Monoclinic C7H4BrNS from first principles

C7H4BrNS was built from C7H4BrNO (P21) by replacing O by S.

We optimised the atoms and lattice with plane-wave HSE06+D3 in VASP, keeping the symmetry. For comparison we relaxed it with r2SCAN+D3(BJ) (our DFT code) and the machine-learned potential SevenNet-0+D3(BJ).

Computing times, on virtual CPUs of a shared AMD EPYC server
Method | k-points | One run
HSE06+D3 (VASP) | 4×2×2 | not given
r2SCAN+D3(BJ) (our DFT code) | 5×2×2 | 74 s on 1 CPU
r2SCAN+D3(BJ)-ATM (our DFT code) | 5×2×2 | 33 s on 1 CPU
MS1 (VASP) | 5×2×2 | not given
DD-r2SCANH (VASP) | 3×1×1 | not given
SevenNet-0+D3(BJ) | n/a | under 1 s on 1 CPU
One run is the wall time to compute the 28-atom cell from scratch, at fixed geometry with those k-points, plus any analysis of its bands, orbitals and charges, which differs between methods. One run of DD-r2SCANH (VASP) leaves out the run for its permittivity. Semilocal runs correct the energies, forces and stresses of HSE06+D3 (VASP) for a coarse k-mesh, and a single run's time leaves them out.

The formation energy's elemental references include the Br2 molecule, diamond-cubic C and the S8 molecule. HSE06+D3 (VASP): In tests on layered crystals, this functional mostly had a layer's own lattice within 1%, but put the layers 2 to 3% too far apart. The HSE06+D3 k-mesh is coarse, which can put its gap about 0.05 eV off.

Method | Band gap (eV) | Formation energy (eV/atom) | Volume per atom (Å³) | Bulk modulus (GPa)
HSE06+D3 | 3.44 | n/a | 13.16 | n/a
r2SCAN+D3(BJ) | 2.63 | 0.019 | 12.50 | n/a
SevenNet-0+D3(BJ) | n/a | 0.003 | 12.10 | 12

In HSE06+D3 the gap is direct; the valence edge is mainly C p and N p; the conduction edge is mainly C p and S p. The hybrid DD-r2SCANH in the program VASP disagrees on the band gap, giving 4.77 eV.

At 0 K, rVV10 in our DFT code finds no imaginary vibration at the zone centre.

Monoclinic, P21 (No. 4), with a = 4.032 Å, b = 9.716 Å, c = 9.486 Å, β = 97.5°
H 2a (0.206, 0.212, 0.951), 2a (0.125, 0.733, 0.284), 2a (0.752, 0.272, 0.088), 2a (0.106, 0.169, 0.355)
C 2a (0.761, 0.490, 0.057), 2a (0.137, 0.121, 0.888), 2a (0.045, 0.633, 0.243), 2a (0.133, 0.513, 0.323), 2a (0.025, 0.381, 0.267), 2a (0.834, 0.371, 0.131), 2a (0.140, 0.279, 0.363)
N 2a (0.685, 0.011, 0.548)
S 2a (0.357, 0.353, 0.504)
Br 2a (0.478, 0.985, 0.128)